Relaxed structures: BiRuO3

Hydrostatic pressure was applied to BiRuO3. The atoms and the lattice relaxed at each pressure.

BiRuO3 (P4mm), at 5 GPa, relaxed in rev-vdW-DF2 (VASP):
{"group": "P4mm", "cell": {"a": 4.017, "c": 3.853}, "sites": [["Bi", "1b", 0.5, 0.5, 0.0087], ["O", "1a", 0, 0, 0.9229], ["O", "2c", 0, 0.5, 0.343], ["Ru", "1a", 0, 0, 0.4243]]}

BiRuO3 (P4mm), at 10 GPa, relaxed in rev-vdW-DF2 (VASP):
{"group": "P4mm", "cell": {"a": 3.975, "c": 3.828}, "sites": [["Bi", "1b", 0.5, 0.5, 0.9996], ["O", "1a", 0, 0, 0.9269], ["O", "2c", 0, 0.5, 0.344], ["Ru", "1a", 0, 0, 0.4276]]}

BiRuO3 (P4mm), at 20 GPa, relaxed in rev-vdW-DF2 (VASP):
{"group": "P4mm", "cell": {"a": 3.903, "c": 3.788}, "sites": [["Bi", "1b", 0.5, 0.5, 0.9843], ["O", "1a", 0, 0, 0.9334], ["O", "2c", 0, 0.5, 0.3456], ["Ru", "1a", 0, 0, 0.4331]]}
